Relaxed structures: InAl3PAs3

In InAl3PAs3, every In atom was replaced by Ga or Sb. Each began in the structure of InAl3PAs3, and the atoms and the lattice relaxed within its symmetry.

GaAl3PAs3 (Pm), relaxed in PBEsol (VASP):
{"group": "Pm", "cell": {"a": 6.522, "b": 3.968, "c": 6.866, "beta": 90.02}, "sites": [["Al", "1a", 0.5041, 0, 0.8405], ["Al", "1a", 0.9882, 0, 0.1671], ["Al", "1b", 0.5031, 0.5, 0.3263], ["As", "1a", 0.1263, 0, 0.8359], ["As", "1b", 0.1245, 0.5, 0.3304], ["As", "1b", 0.6253, 0.5, 0.6657], ["Ga", "1b", 0.0016, 0.5, 0.6661], ["P", "1a", 0.6229, 0, 0.168]]}

GaAl3PAs3 (Pm), held on the lattice of InAl3PAs3, relaxed in PBEsol (VASP):
{"group": "Pm", "cell": {"a": 6.633, "b": 4.038, "c": 6.999, "beta": 90.08}, "sites": [["Al", "1a", 0.5041, 0, 0.8404], ["Al", "1a", 0.9886, 0, 0.167], ["Al", "1b", 0.5033, 0.5, 0.3262], ["As", "1a", 0.1261, 0, 0.8361], ["As", "1b", 0.124, 0.5, 0.3307], ["As", "1b", 0.6252, 0.5, 0.6658], ["Ga", "1b", 0.0016, 0.5, 0.6663], ["P", "1a", 0.6231, 0, 0.1675]]}
